Relaxed structures: VPtAl2

In VPtAl2, every Pt atom was replaced by Cu or Ir. Each began in the structure of VPtAl2, and the atoms and the lattice relaxed within its symmetry.

VPtAl2 (P4/mmm), relaxed in LDA (VASP):
{"group": "P4/mmm", "cell": {"a": 3.958, "c": 3.518}, "sites": [["Al", "2e", 0, 0.5, 0.5], ["Pt", "1c", 0.5, 0.5, 0], ["V", "1a", 0, 0, 0]]}

VPtAl2 (P4/mmm), relaxed in r2SCAN-L (VASP):
{"group": "P4/mmm", "cell": {"a": 3.989, "c": 3.578}, "sites": [["Al", "2e", 0, 0.5, 0.5], ["Pt", "1c", 0.5, 0.5, 0], ["V", "1a", 0, 0, 0]]}

VPtAl2 (P4/mmm), relaxed in SCAN (GPAW):
{"group": "P4/mmm", "cell": {"a": 3.967, "c": 3.543}, "sites": [["Al", "2e", 0, 0.5, 0.5], ["Pt", "1c", 0.5, 0.5, 0], ["V", "1a", 0, 0, 0]]}

VPtAl2 (P4/mmm), relaxed in HSE06 (our DFT code):
{"group": "P4/mmm", "cell": {"a": 3.983, "c": 3.549}, "sites": [["Al", "2e", 0, 0.5, 0.5], ["Pt", "1c", 0.5, 0.5, 0], ["V", "1a", 0, 0, 0]]}

VCuAl2 (P4/mmm), relaxed in PBEsol (our DFT code):
{"group": "P4/mmm", "cell": {"a": 3.861, "c": 3.573}, "sites": [["Al", "2e", 0, 0.5, 0.5], ["Cu", "1c", 0.5, 0.5, 0], ["V", "1a", 0, 0, 0]]}

VCuAl2 (P4/mmm), relaxed in LDA (VASP):
{"group": "P4/mmm", "cell": {"a": 3.834, "c": 3.533}, "sites": [["Al", "2e", 0, 0.5, 0.5], ["Cu", "1c", 0.5, 0.5, 0], ["V", "1a", 0, 0, 0]]}

VCuAl2 (P4/mmm), relaxed in r2SCAN-L (VASP):
{"group": "P4/mmm", "cell": {"a": 3.868, "c": 3.596}, "sites": [["Al", "2e", 0, 0.5, 0.5], ["Cu", "1c", 0.5, 0.5, 0], ["V", "1a", 0, 0, 0]]}

VCuAl2 (P4/mmm), relaxed in SCAN (GPAW):
{"group": "P4/mmm", "cell": {"a": 3.869, "c": 3.57}, "sites": [["Al", "2e", 0, 0.5, 0.5], ["Cu", "1c", 0.5, 0.5, 0], ["V", "1a", 0, 0, 0]]}

VCuAl2 (P4/mmm), relaxed in HSE06 (our DFT code):
{"group": "P4/mmm", "cell": {"a": 3.887, "c": 3.568}, "sites": [["Al", "2e", 0, 0.5, 0.5], ["Cu", "1c", 0.5, 0.5, 0], ["V", "1a", 0, 0, 0]]}

VIrAl2 (P4/mmm), relaxed in PBEsol (our DFT code):
{"group": "P4/mmm", "cell": {"a": 3.885, "c": 3.658}, "sites": [["Al", "2e", 0, 0.5, 0.5], ["Ir", "1c", 0.5, 0.5, 0], ["V", "1a", 0, 0, 0]]}

VIrAl2 (P4/mmm), relaxed in LDA (VASP):
{"group": "P4/mmm", "cell": {"a": 3.867, "c": 3.628}, "sites": [["Al", "2e", 0, 0.5, 0.5], ["Ir", "1c", 0.5, 0.5, 0], ["V", "1a", 0, 0, 0]]}

VIrAl2 (P4/mmm), relaxed in r2SCAN-L (VASP):
{"group": "P4/mmm", "cell": {"a": 3.896, "c": 3.683}, "sites": [["Al", "2e", 0, 0.5, 0.5], ["Ir", "1c", 0.5, 0.5, 0], ["V", "1a", 0, 0, 0]]}

VIrAl2 (P4/mmm), relaxed in SCAN (GPAW):
{"group": "P4/mmm", "cell": {"a": 3.885, "c": 3.636}, "sites": [["Al", "2e", 0, 0.5, 0.5], ["Ir", "1c", 0.5, 0.5, 0], ["V", "1a", 0, 0, 0]]}

VIrAl2 (P4/mmm), relaxed in HSE06 (our DFT code):
{"group": "P4/mmm", "cell": {"a": 3.887, "c": 3.653}, "sites": [["Al", "2e", 0, 0.5, 0.5], ["Ir", "1c", 0.5, 0.5, 0], ["V", "1a", 0, 0, 0]]}

VCuAl2 (P4/mmm), held on the lattice of VPtAl2, relaxed in r2SCAN (our DFT code):
{"group": "P4/mmm", "cell": {"a": 3.984, "c": 3.571}, "sites": [["Al", "2e", 0, 0.5, 0.5], ["Cu", "1c", 0.5, 0.5, 0], ["V", "1a", 0, 0, 0]]}

VCuAl2 (P4/mmm), held on the lattice of VPtAl2, relaxed in PBEsol (our DFT code):
{"group": "P4/mmm", "cell": {"a": 3.979, "c": 3.549}, "sites": [["Al", "2e", 0, 0.5, 0.5], ["Cu", "1c", 0.5, 0.5, 0], ["V", "1a", 0, 0, 0]]}

VCuAl2 (P4/mmm), held on the lattice of VPtAl2, relaxed in LDA (VASP):
{"group": "P4/mmm", "cell": {"a": 3.958, "c": 3.518}, "sites": [["Al", "2e", 0, 0.5, 0.5], ["Cu", "1c", 0.5, 0.5, 0], ["V", "1a", 0, 0, 0]]}

VCuAl2 (P4/mmm), held on the lattice of VPtAl2, relaxed in r2SCAN-L (VASP):
{"group": "P4/mmm", "cell": {"a": 3.989, "c": 3.578}, "sites": [["Al", "2e", 0, 0.5, 0.5], ["Cu", "1c", 0.5, 0.5, 0], ["V", "1a", 0, 0, 0]]}

VCuAl2 (P4/mmm), held on the lattice of VPtAl2, relaxed in SCAN (GPAW):
{"group": "P4/mmm", "cell": {"a": 3.967, "c": 3.543}, "sites": [["Al", "2e", 0, 0.5, 0.5], ["Cu", "1c", 0.5, 0.5, 0], ["V", "1a", 0, 0, 0]]}

VCuAl2 (P4/mmm), held on the lattice of VPtAl2, relaxed in HSE06 (our DFT code):
{"group": "P4/mmm", "cell": {"a": 3.983, "c": 3.549}, "sites": [["Al", "2e", 0, 0.5, 0.5], ["Cu", "1c", 0.5, 0.5, 0], ["V", "1a", 0, 0, 0]]}
